Relaxed structures: Hg2SnSiAs4

In Hg2SnSiAs4, one Hg atom in 8 (site 2 of 2) was replaced by Li, Al or Tl. All runs used one cell of 32 atoms, in which the atoms and the lattice relaxed.

Hg2SnSiAs4 (I-4), relaxed in r2SCAN+rVV10:
{"group": "I-4", "cell": {"a": 6.006, "c": 11.482}, "sites": [["As", "8g", 0.2288, 0.7303, 0.6333], ["Hg", "2a", 0, 0, 0], ["Hg", "2c", 0, 0.5, 0.25], ["Si", "2d", 0, 0.5, 0.75], ["Sn", "2b", 0, 0, 0.5]]}

Li substituting for Hg (site 2 of 2) in Hg2SnSiAs4 (I-4), 1 in 8, relaxed in r2SCAN:
{"group": "I-4", "cell": {"a": 8.489, "c": 22.988}, "sites": [["As", "8g", 0.0009, 0.7707, 0.1913], ["As", "8g", 0.0009, 0.2719, 0.4412], ["As", "8g", 0.0029, 0.77, 0.6905], ["As", "8g", 0.0089, 0.74, 0.9471], ["Hg", "2b", 0, 0, 0.5], ["Hg", "2c", 0, 0.5, 0.25], ["Hg", "2d", 0, 0.5, 0.75], ["Hg", "8g", 0.2364, 0.2491, 0.8792], ["Li", "2a", 0, 0, 0], ["Si", "4e", 0, 0, 0.2506], ["Si", "4f", 0, 0.5, 0.5021], ["Sn", "8g", 0.2482, 0.7486, 0.8754]]}

Li substituting for Hg (site 2 of 2) in Hg2SnSiAs4 (I-4), 1 in 8, relaxed in PBEsol:
{"group": "I-4", "cell": {"a": 8.441, "c": 22.954}, "sites": [["As", "8g", 0.0025, 0.769, 0.1912], ["As", "8g", 0.0027, 0.2703, 0.4413], ["As", "8g", 0.0047, 0.7681, 0.6904], ["As", "8g", 0.0077, 0.742, 0.9474], ["Hg", "2b", 0, 0, 0.5], ["Hg", "2c", 0, 0.5, 0.25], ["Hg", "2d", 0, 0.5, 0.75], ["Hg", "8g", 0.2363, 0.2491, 0.8791], ["Li", "2a", 0, 0, 0], ["Si", "4e", 0, 0, 0.2507], ["Si", "4f", 0, 0.5, 0.5022], ["Sn", "8g", 0.2482, 0.7485, 0.8755]]}

Li substituting for Hg (site 2 of 2) in Hg2SnSiAs4 (I-4), 1 in 8, relaxed in r2SCAN+rVV10:
{"group": "I-4", "cell": {"a": 8.459, "c": 22.812}, "sites": [["As", "8g", 0.0011, 0.2716, 0.4411], ["As", "8g", 0.0013, 0.7705, 0.1913], ["As", "8g", 0.0035, 0.7696, 0.6904], ["As", "8g", 0.0092, 0.7407, 0.9474], ["Hg", "2b", 0, 0, 0.5], ["Hg", "2c", 0, 0.5, 0.25], ["Hg", "2d", 0, 0.5, 0.75], ["Hg", "8g", 0.236, 0.2491, 0.8794], ["Li", "2a", 0, 0, 0], ["Si", "4e", 0, 0, 0.2507], ["Si", "4f", 0, 0.5, 0.502], ["Sn", "8g", 0.2482, 0.7486, 0.8753]]}

Al substituting for Hg (site 2 of 2) in Hg2SnSiAs4 (I-4), 1 in 8, relaxed in r2SCAN:
{"group": "I-4", "cell": {"a": 8.476, "c": 23.278}, "sites": [["Al", "2a", 0, 0, 0], ["As", "8g", 0.0003, 0.2328, 0.6896], ["As", "8g", 0.001, 0.27, 0.4407], ["As", "8g", 0.0018, 0.7725, 0.1936], ["As", "8g", 0.0032, 0.7403, 0.9452], ["Hg", "2b", 0, 0, 0.5], ["Hg", "2c", 0, 0.5, 0.25], ["Hg", "2d", 0, 0.5, 0.75], ["Hg", "8g", 0.2445, 0.2466, 0.8757], ["Si", "4e", 0, 0, 0.2531], ["Si", "4f", 0, 0.5, 0.0026], ["Sn", "8g", 0.2444, 0.25, 0.1253]]}

Al substituting for Hg (site 2 of 2) in Hg2SnSiAs4 (I-4), 1 in 8, relaxed in PBEsol:
{"group": "I-4", "cell": {"a": 8.438, "c": 23.2}, "sites": [["Al", "2a", 0, 0, 0], ["As", "8g", 0.0018, 0.7654, 0.6895], ["As", "8g", 0.0023, 0.268, 0.4407], ["As", "8g", 0.0027, 0.7402, 0.9451], ["As", "8g", 0.0033, 0.771, 0.1936], ["Hg", "2b", 0, 0, 0.5], ["Hg", "2c", 0, 0.5, 0.25], ["Hg", "2d", 0, 0.5, 0.75], ["Hg", "8g", 0.244, 0.2458, 0.8762], ["Si", "4e", 0, 0, 0.2533], ["Si", "4f", 0, 0.5, 0.0027], ["Sn", "8g", 0.2445, 0.2503, 0.1255]]}

Al substituting for Hg (site 2 of 2) in Hg2SnSiAs4 (I-4), 1 in 8, relaxed in r2SCAN+rVV10:
{"group": "I-4", "cell": {"a": 8.441, "c": 23.138}, "sites": [["Al", "2a", 0, 0, 0], ["As", "8g", 0, 0.7667, 0.6895], ["As", "8g", 0.0012, 0.2696, 0.4407], ["As", "8g", 0.0022, 0.7722, 0.1936], ["As", "8g", 0.0035, 0.7404, 0.9453], ["Hg", "2b", 0, 0, 0.5], ["Hg", "2c", 0, 0.5, 0.25], ["Hg", "2d", 0, 0.5, 0.75], ["Hg", "8g", 0.2441, 0.2465, 0.8759], ["Si", "4e", 0, 0, 0.2532], ["Si", "4f", 0, 0.5, 0.0025], ["Sn", "8g", 0.2442, 0.2501, 0.1253]]}

Tl substituting for Hg (site 2 of 2) in Hg2SnSiAs4 (I-4), 1 in 8, relaxed in r2SCAN:
{"group": "I-4", "cell": {"a": 8.585, "c": 23.112}, "sites": [["As", "8g", 0.0002, 0.7713, 0.6922], ["As", "8g", 0.0003, 0.2787, 0.9389], ["As", "8g", 0.0017, 0.7294, 0.4423], ["As", "8g", 0.0022, 0.2292, 0.1918], ["Hg", "2b", 0, 0, 0.5], ["Hg", "2c", 0, 0.5, 0.25], ["Hg", "2d", 0, 0.5, 0.75], ["Hg", "8g", 0.244, 0.2522, 0.3738], ["Si", "4e", 0, 0, 0.2497], ["Si", "4f", 0, 0.5, 0], ["Sn", "8g", 0.2478, 0.7514, 0.3743], ["Tl", "2a", 0, 0, 0]]}

Tl substituting for Hg (site 2 of 2) in Hg2SnSiAs4 (I-4), 1 in 8, relaxed in PBEsol:
{"group": "I-4", "cell": {"a": 8.53, "c": 23.105}, "sites": [["As", "8g", 0, 0.7315, 0.4422], ["As", "8g", 0.0006, 0.2309, 0.192], ["As", "8g", 0.0017, 0.2772, 0.9389], ["As", "8g", 0.0021, 0.7692, 0.6921], ["Hg", "2b", 0, 0, 0.5], ["Hg", "2c", 0, 0.5, 0.25], ["Hg", "2d", 0, 0.5, 0.75], ["Hg", "8g", 0.2445, 0.2527, 0.374], ["Si", "4e", 0, 0, 0.25], ["Si", "4f", 0, 0.5, 0.0004], ["Sn", "8g", 0.2476, 0.7512, 0.3742], ["Tl", "2a", 0, 0, 0]]}

Tl substituting for Hg (site 2 of 2) in Hg2SnSiAs4 (I-4), 1 in 8, relaxed in r2SCAN+rVV10:
{"group": "I-4", "cell": {"a": 8.545, "c": 22.983}, "sites": [["As", "8g", 0.0006, 0.2782, 0.9389], ["As", "8g", 0.0006, 0.7709, 0.6922], ["As", "8g", 0.0015, 0.7298, 0.4423], ["As", "8g", 0.002, 0.2295, 0.1919], ["Hg", "2b", 0, 0, 0.5], ["Hg", "2c", 0, 0.5, 0.25], ["Hg", "2d", 0, 0.5, 0.75], ["Hg", "8g", 0.2441, 0.2523, 0.3739], ["Si", "4e", 0, 0, 0.2498], ["Si", "4f", 0, 0.5, 0.0001], ["Sn", "8g", 0.2478, 0.7514, 0.3743], ["Tl", "2a", 0, 0, 0]]}
